BaRhPtIn2 (P4/nmm)

The starting structure is a calculated one from the Open Quantum Materials Database.

The geometry is from r2SCAN (our DFT code, 500 eV cutoff) under symmetry constraints. Single-point runs followed with the hybrid HSE06 (our DFT code) and the hybrid HISS+SOC (our DFT code). Values from PBEsol (our DFT code) follow a separate relaxation.

Computing times, on virtual CPUs of a shared AMD EPYC server
Method | k-points | One run
r2SCAN (our DFT code) | 7×7×3 | 56 s on 1 CPU
r2SCAN (VASP) | 7×7×3 | not given
PBEsol (our DFT code) | 7×7×3 | 40 s on 1 CPU
r2SCAN+SOC (our DFT code) | 7×7×3 | 71 s on 2 CPUs
HSE06 (our DFT code) | 7×7×3 | 44 s on 8 CPUs
HISS+SOC (our DFT code) | 7×7×3 | 3.1 min on 16 CPUs
PBEsol+DMFT (w2dynamics) | 8×8×4 | not given
One run is the wall time to compute the 10-atom cell from scratch, at fixed geometry with those k-points, plus any analysis of its bands, orbitals and charges, which differs between methods. DMFT's k-points and times are for primitive cells, which can have fewer atoms, and one run covers its bands and all the iterations of its loop.

HSE06 tends to make a metal's bands too wide and its moments too large, so a GGA is often nearer to measurement. HISS+SOC tends to make a metal's bands too wide and its moments too large, so a GGA is often nearer to measurement. HISS is a doubly range-separated hybrid on PBE, with exact exchange only at middle range. The density of states is a broadened average over interpolated bands, and can be 20% or more from the value at the Fermi level itself.

The crystal is tetragonal, P4/nmm (No. 129, origin choice 1), with a = 4.692 Å, c = 10.895 Å. Its sites are Rh 2a (0, 0, 0); In 2b (0, 0, 1/2), 2c (0, 1/2, 0.1166); Ba 2c (1/2, 0, 0.2328); Pt 2c (0, 1/2, 0.3688).

Property | Method and value
Formation energy (eV/atom) | r2SCAN gives −0.676, PBEsol gives −0.543
Volume per atom (Å³) | r2SCAN gives 23.99, PBEsol gives 23.34
Bulk modulus (GPa) | PBEsol gives 86
Density of states at E_F (states/eV per atom) | r2SCAN gives 0.45, HSE06 gives 0.38, PBEsol gives 0.47, HISS+SOC gives 0.37
Shear modulus (GPa) | PBEsol gives 18
Debye temperature from elasticity (K) | PBEsol gives 163
Highest phonon at Γ (cm⁻¹) | PBEsol gives 197

It has no band gap in r2SCAN. It has none in HSE06 or HISS+SOC either. Dynamical mean-field theory (PBEsol+DMFT in w2dynamics; U = 4.5 eV and J = 0.67 eV on Rh d) describes the paramagnet at 600 K. Such results depend on U and J. The paramagnet is a Fermi liquid. It has a mass enhancement of 1.0 and no large unscreened d moment.

At 0 K, PBEsol finds no imaginary vibration at the zone centre.